Relaxed structures: ZrTiS3Se

Shear strain was applied to ZrTiS3Se between [1-100] and [0001]. The strain is the decrease of the right angle between them, in hundredths of a radian. Only the atoms relaxed in the strained cells.

ZrTiS3Se (P3m1), relaxed in vdW-DF-C09 (SIESTA):
{"group": "P3m1", "cell": {"a": 3.53, "c": 11.423}, "sites": [["S", "1a", 0, 0, 0.636], ["S", "1c", "2/3", "1/3", 0.3708], ["S", "1c", "2/3", "1/3", 0.8735], ["Se", "1a", 0, 0, 0.128], ["Ti", "1b", "1/3", "2/3", 0.9883], ["Zr", "1b", "1/3", "2/3", 0.5033]]}

ZrTiS3Se (P3m1), +1.8% shear strain between [1-100] and [0001], relaxed in r2SCAN+D3(BJ) (VASP):
{"group": "Cm", "cell": {"a": 6.203, "b": 3.581, "c": 11.691, "beta": 91.03}, "sites": [["S", "2a", 0.004, 0, 0.6301], ["S", "2a", 0.3292, 0, 0.3765], ["S", "2a", 0.3295, 0, 0.8795], ["Se", "2a", 0.0034, 0, 0.1214], ["Ti", "2a", 0.1672, 0.5, 0.9892], ["Zr", "2a", 0.1667, 0.5, 0.5033]]}

ZrTiS3Se (P3m1), +1.8% shear strain between [1-100] and [0001], relaxed in rev-vdW-DF2 (Quantum ESPRESSO):
{"group": "Cm", "cell": {"a": 6.17, "b": 3.562, "c": 11.691, "beta": 91.03}, "sites": [["S", "2a", 0.0042, 0, 0.6325], ["S", "2a", 0.3292, 0, 0.3746], ["S", "2a", 0.3294, 0, 0.8775], ["Se", "2a", 0.0035, 0, 0.1231], ["Ti", "2a", 0.1669, 0.5, 0.9888], ["Zr", "2a", 0.1667, 0.5, 0.5035]]}

ZrTiS3Se (P3m1), +1.8% shear strain between [1-100] and [0001], relaxed in vdW-DF-C09 (SIESTA):
{"group": "Cm", "cell": {"a": 6.114, "b": 3.53, "c": 11.424, "beta": 91.03}, "sites": [["S", "2a", 0.0045, 0, 0.6361], ["S", "2a", 0.3292, 0, 0.8735], ["S", "2a", 0.3296, 0, 0.3709], ["Se", "2a", 0.0031, 0, 0.1279], ["Ti", "2a", 0.1665, 0.5, 0.9883], ["Zr", "2a", 0.1671, 0.5, 0.5034]]}

ZrTiS3Se (P3m1), +3.6% shear strain between [1-100] and [0001], relaxed in r2SCAN+D3(BJ) (VASP):
{"group": "Cm", "cell": {"a": 6.204, "b": 3.581, "c": 11.692, "beta": 92.06}, "sites": [["S", "2a", 0.0087, 0, 0.6299], ["S", "2a", 0.3253, 0, 0.8797], ["S", "2a", 0.3257, 0, 0.3763], ["Se", "2a", 0.0069, 0, 0.1216], ["Ti", "2a", 0.1662, 0.5, 0.9893], ["Zr", "2a", 0.1672, 0.5, 0.5031]]}

ZrTiS3Se (P3m1), +3.6% shear strain between [1-100] and [0001], relaxed in rev-vdW-DF2 (Quantum ESPRESSO):
{"group": "Cm", "cell": {"a": 6.17, "b": 3.562, "c": 11.692, "beta": 92.06}, "sites": [["S", "2a", 0.0087, 0, 0.6324], ["S", "2a", 0.3248, 0, 0.8777], ["S", "2a", 0.3254, 0, 0.3746], ["Se", "2a", 0.0053, 0, 0.1232], ["Ti", "2a", 0.1687, 0.5, 0.9888], ["Zr", "2a", 0.167, 0.5, 0.5034]]}

ZrTiS3Se (P3m1), +3.6% shear strain between [1-100] and [0001], relaxed in vdW-DF-C09 (SIESTA):
{"group": "Cm", "cell": {"a": 6.114, "b": 3.53, "c": 11.426, "beta": 92.06}, "sites": [["S", "2a", 0.0094, 0, 0.636], ["S", "2a", 0.3246, 0, 0.8735], ["S", "2a", 0.3263, 0, 0.3709], ["Se", "2a", 0.006, 0, 0.1279], ["Ti", "2a", 0.1658, 0.5, 0.9883], ["Zr", "2a", 0.1679, 0.5, 0.5033]]}

ZrTiS3Se (P3m1), +5.4% shear strain between [1-100] and [0001], relaxed in r2SCAN+D3(BJ) (VASP):
{"group": "Cm", "cell": {"a": 6.205, "b": 3.581, "c": 11.694, "beta": 93.09}, "sites": [["S", "2a", 0.0133, 0, 0.6299], ["S", "2a", 0.3208, 0, 0.8798], ["S", "2a", 0.3223, 0, 0.3763], ["Se", "2a", 0.0096, 0, 0.1216], ["Ti", "2a", 0.1662, 0.5, 0.9894], ["Zr", "2a", 0.1678, 0.5, 0.5031]]}

ZrTiS3Se (P3m1), +5.4% shear strain between [1-100] and [0001], relaxed in rev-vdW-DF2 (Quantum ESPRESSO):
{"group": "Cm", "cell": {"a": 6.172, "b": 3.562, "c": 11.694, "beta": 93.09}, "sites": [["S", "2a", 0.0136, 0, 0.6324], ["S", "2a", 0.3204, 0, 0.8777], ["S", "2a", 0.3221, 0, 0.3746], ["Se", "2a", 0.0086, 0, 0.1231], ["Ti", "2a", 0.1674, 0.5, 0.9888], ["Zr", "2a", 0.1678, 0.5, 0.5034]]}

ZrTiS3Se (P3m1), +5.4% shear strain between [1-100] and [0001], relaxed in vdW-DF-C09 (SIESTA):
{"group": "Cm", "cell": {"a": 6.116, "b": 3.53, "c": 11.428, "beta": 93.09}, "sites": [["S", "2a", 0.0141, 0, 0.6359], ["S", "2a", 0.3205, 0, 0.8737], ["S", "2a", 0.3229, 0, 0.3708], ["Se", "2a", 0.0089, 0, 0.1279], ["Ti", "2a", 0.1652, 0.5, 0.9884], ["Zr", "2a", 0.1684, 0.5, 0.5033]]}
